YNbC2 (R-3m)

The starting structure is that of HfC (Fm-3m), with Hf replaced by equal parts of Y and Nb in one ordered arrangement.

Method
We optimised the atoms and lattice with plane-wave PBEsol in VASP, keeping the symmetry. We then ran r2SCAN (our DFT code) on the result. For comparison we relaxed it with the machine-learned potential PET-OMat-S.

Computing times, on virtual CPUs of a shared Intel Xeon (Granite Rapids) server
Method | k-points | One run
PBEsol (VASP) | 14×14×14 | not given
r2SCAN (our DFT code) | 14×14×14 | 1.8 min on 1 CPU
PET-OMat-S | n/a | under 1 s on 1 CPU
One run is the wall time to compute the 4-atom cell from scratch, at fixed geometry with those k-points, plus any analysis of its bands, orbitals and charges, which differs between methods.

The density of states is a broadened average over interpolated bands, and can be 20% or more from the value at the Fermi level itself. The formation energy's elemental references include diamond-cubic C. The Fermi velocity is from interpolated bands, which at times puts it 10 to 20% too low.

Structure
Trigonal, R-3m (No. 166, hexagonal axes), with a = 3.276 Å, c = 16.627 Å
C 6c (0, 0, 0.2604)
Y 3b (0, 0, 1/2)
Nb 3a (0, 0, 0)

Properties
Formation energy (eV/atom): PBEsol gives −0.511, PET-OMat-S gives −0.464
Volume per atom (Å³): PBEsol gives 12.88, PET-OMat-S gives 13.31
Bulk modulus (GPa): PET-OMat-S gives 195
Density of states at E_F (states/eV per atom): PBEsol gives 0.18, r2SCAN gives 0.15
Mean Fermi velocity (10⁵ m/s): PBEsol gives 5.0, r2SCAN gives 5.4

It has no band gap in PBEsol, and the states at the Fermi level are mainly C p and Nb d.

Stability
At 0 K, PET-OMat-S finds it unstable, with imaginary vibration in a supercell of 32 atoms (down to 40i cm⁻¹).